Relaxed structures: LaAlO3

Superlattices of LaAlO3 and YAlO3 were built with (001) interfaces. Each has n planes of La and then n of Y, and n was varied. Each stands free: its atoms and lattice relaxed, so the two kinds of layer share one in-plane lattice. The two pure crystals are given unstrained, in the same structure.

LaAlO3 (Pm-3m), unstable to distortion according to a learned potential, relaxed in rSCAN (VASP):
{"group": "Pm-3m", "cell": {"a": 3.778}, "sites": [["Al", "1b", 0.5, 0.5, 0.5], ["La", "1a", 0, 0, 0], ["O", "3c", 0, 0.5, 0.5]]}

LaYAl2O6 (P4/mmm), 1 + 1 superlattice, unstable to distortion according to a learned potential, relaxed in HSE06 (VASP):
{"group": "P4/mmm", "cell": {"a": 3.727, "c": 7.451}, "sites": [["Al", "2h", 0.5, 0.5, 0.2448], ["La", "1b", 0, 0, 0.5], ["O", "1c", 0.5, 0.5, 0], ["O", "1d", 0.5, 0.5, 0.5], ["O", "4i", 0, 0.5, 0.2429], ["Y", "1a", 0, 0, 0]]}

LaYAl2O6 (P4/mmm), 1 + 1 superlattice, unstable to distortion according to a learned potential, relaxed in PBEsol (VASP):
{"group": "P4/mmm", "cell": {"a": 3.725, "c": 7.447}, "sites": [["Al", "2h", 0.5, 0.5, 0.2454], ["La", "1b", 0, 0, 0.5], ["O", "1c", 0.5, 0.5, 0], ["O", "1d", 0.5, 0.5, 0.5], ["O", "4i", 0, 0.5, 0.2431], ["Y", "1a", 0, 0, 0]]}

LaYAl2O6 (P4/mmm), 1 + 1 superlattice, unstable to distortion according to a learned potential, relaxed in r2SCAN (VASP):
{"group": "P4/mmm", "cell": {"a": 3.734, "c": 7.466}, "sites": [["Al", "2h", 0.5, 0.5, 0.2447], ["La", "1b", 0, 0, 0.5], ["O", "1c", 0.5, 0.5, 0], ["O", "1d", 0.5, 0.5, 0.5], ["O", "4i", 0, 0.5, 0.2427], ["Y", "1a", 0, 0, 0]]}

LaYAl2O6 (P4/mmm), 1 + 1 superlattice, unstable to distortion according to a learned potential, relaxed in LDA (Quantum ESPRESSO):
{"group": "P4/mmm", "cell": {"a": 3.697, "c": 7.389}, "sites": [["Al", "2h", 0.5, 0.5, 0.2452], ["La", "1b", 0, 0, 0.5], ["O", "1c", 0.5, 0.5, 0], ["O", "1d", 0.5, 0.5, 0.5], ["O", "4i", 0, 0.5, 0.2427], ["Y", "1a", 0, 0, 0]]}

LaYAl2O6 (P4/mmm), 1 + 1 superlattice, unstable to distortion according to a learned potential, relaxed in rSCAN (VASP):
{"group": "P4/mmm", "cell": {"a": 3.727, "c": 7.453}, "sites": [["Al", "2h", 0.5, 0.5, 0.2447], ["La", "1b", 0, 0, 0.5], ["O", "1c", 0.5, 0.5, 0], ["O", "1d", 0.5, 0.5, 0.5], ["O", "4i", 0, 0.5, 0.2426], ["Y", "1a", 0, 0, 0]]}

LaYAl2O6 (P4/mmm), 2 + 2 superlattice, unstable to distortion according to a learned potential, relaxed in HSE06 (VASP):
{"group": "P4/mmm", "cell": {"a": 3.726, "c": 14.909}, "sites": [["Al", "1c", 0.5, 0.5, 0], ["Al", "1d", 0.5, 0.5, 0.5], ["Al", "2h", 0.5, 0.5, 0.2446], ["La", "2g", 0, 0, 0.372], ["O", "2e", 0, 0.5, 0.5], ["O", "2f", 0, 0.5, 0], ["O", "2h", 0.5, 0.5, 0.1223], ["O", "2h", 0.5, 0.5, 0.3723], ["O", "4i", 0, 0.5, 0.2436], ["Y", "2g", 0, 0, 0.1221]]}

LaYAl2O6 (P4/mmm), 2 + 2 superlattice, unstable to distortion according to a learned potential, relaxed in PBEsol (VASP):
{"group": "P4/mmm", "cell": {"a": 3.725, "c": 14.9}, "sites": [["Al", "1c", 0.5, 0.5, 0], ["Al", "1d", 0.5, 0.5, 0.5], ["Al", "2h", 0.5, 0.5, 0.2451], ["La", "2g", 0, 0, 0.3721], ["O", "2e", 0, 0.5, 0.5], ["O", "2f", 0, 0.5, 0], ["O", "2h", 0.5, 0.5, 0.1225], ["O", "2h", 0.5, 0.5, 0.3725], ["O", "4i", 0, 0.5, 0.2439], ["Y", "2g", 0, 0, 0.1222]]}

LaYAl2O6 (P4/mmm), 2 + 2 superlattice, unstable to distortion according to a learned potential, relaxed in r2SCAN (VASP):
{"group": "P4/mmm", "cell": {"a": 3.733, "c": 14.939}, "sites": [["Al", "1c", 0.5, 0.5, 0], ["Al", "1d", 0.5, 0.5, 0.5], ["Al", "2h", 0.5, 0.5, 0.2444], ["La", "2g", 0, 0, 0.3719], ["O", "2e", 0, 0.5, 0.5], ["O", "2f", 0, 0.5, 0], ["O", "2h", 0.5, 0.5, 0.1222], ["O", "2h", 0.5, 0.5, 0.3722], ["O", "4i", 0, 0.5, 0.2434], ["Y", "2g", 0, 0, 0.122]]}

LaYAl2O6 (P4/mmm), 2 + 2 superlattice, unstable to distortion according to a learned potential, relaxed in LDA (Quantum ESPRESSO):
{"group": "P4/mmm", "cell": {"a": 3.696, "c": 14.785}, "sites": [["Al", "1c", 0.5, 0.5, 0], ["Al", "1d", 0.5, 0.5, 0.5], ["Al", "2h", 0.5, 0.5, 0.245], ["La", "2g", 0, 0, 0.372], ["O", "2e", 0, 0.5, 0.5], ["O", "2f", 0, 0.5, 0], ["O", "2h", 0.5, 0.5, 0.1224], ["O", "2h", 0.5, 0.5, 0.3724], ["O", "4i", 0, 0.5, 0.2436], ["Y", "2g", 0, 0, 0.1221]]}

YAlO3 (Pm-3m), unstable to distortion according to a learned potential, relaxed in HSE06 (VASP):
{"group": "Pm-3m", "cell": {"a": 3.675}, "sites": [["Al", "1b", 0.5, 0.5, 0.5], ["O", "3c", 0, 0.5, 0.5], ["Y", "1a", 0, 0, 0]]}

YAlO3 (Pm-3m), unstable to distortion according to a learned potential, relaxed in LDA (Quantum ESPRESSO):
{"group": "Pm-3m", "cell": {"a": 3.646}, "sites": [["Al", "1b", 0.5, 0.5, 0.5], ["O", "3c", 0, 0.5, 0.5], ["Y", "1a", 0, 0, 0]]}

YAlO3 (Pm-3m), unstable to distortion according to a learned potential, relaxed in rSCAN (VASP):
{"group": "Pm-3m", "cell": {"a": 3.674}, "sites": [["Al", "1b", 0.5, 0.5, 0.5], ["O", "3c", 0, 0.5, 0.5], ["Y", "1a", 0, 0, 0]]}
